Monoclinic Y12SiGeTe6Se4 from first principles

This crystal was modelled from Y6SiTe3Se2 (C2/m) by replacing 50% of the Si by Ge in an ordered pattern.

We optimised the atoms and lattice with plane-wave r2SCAN in our DFT code, keeping the symmetry. For comparison we relaxed it with the hybrid HSE06 (our DFT code), PBEsol (our DFT code) and the machine-learned potential PET-MAD-S 1.6.

Computing times, on virtual CPUs of a shared AMD EPYC server
Method | k-points | One run
r2SCAN (our DFT code) | 5×4×4 | 2.3 min on 2 CPUs
r2SCAN (VASP) | 5×4×4 | not given
PBEsol (our DFT code) | 5×4×4 | 2.7 min on 2 CPUs
r2SCAN+SOC (our DFT code) | 5×4×4 | 70 s on 12 CPUs
HSE06 (our DFT code) | 5×4×4 | 89 s on 16 CPUs
PET-MAD-S 1.6 | n/a | under 1 s on 1 CPU
One run is the wall time to compute the 24-atom cell from scratch, at fixed geometry with those k-points, plus any analysis of its bands, orbitals and charges, which differs between methods.

HSE06 tends to make a metal's bands too wide and its moments too large, so a GGA is often nearer to measurement. The density of states is a broadened average over interpolated bands, and can be 20% or more from the value at the Fermi level itself. The k-mesh alone can make changes of about 3% in the density of states, so its trend here is hardly resolved.

Method | Formation energy (eV/atom) | Volume per atom (Å³) | Bulk modulus (GPa) | Density of states within 0.4 eV of E_F (states/eV per atom)
r2SCAN | −1.711 | 26.95 | n/a | 0.39
HSE06 | −1.688 | 26.64 | n/a | 0.34
PBEsol | −1.538 | 25.84 | n/a | 0.40
PET-MAD-S 1.6 | −1.698 | 26.92 | 61 | n/a

It has no band gap in r2SCAN, and the states at the Fermi level are mainly Y d. It has none in HSE06 either.

At 0 K, PBEsol finds no imaginary vibration at the zone centre.

Monoclinic, C2/m (No. 12), with a = 14.319 Å, b = 12.597 Å, c = 7.278 Å, β = 99.8°
Ge 2a (0, 0, 0)
Si 2d (0, 1/2, 1/2)
Se 4h (0, 0.1659, 1/2), 4g (0, 0.3340, 0)
Y 4i (0.3910, 0, 0.145), 4i (0.1103, 0, 0.360), 8j (0.3908, 0.3375, 0.126), 8j (0.1081, 0.3401, 0.376)
Te 4i (3/4, 0, 0.248), 8j (0.2493, 0.1700, 0.250)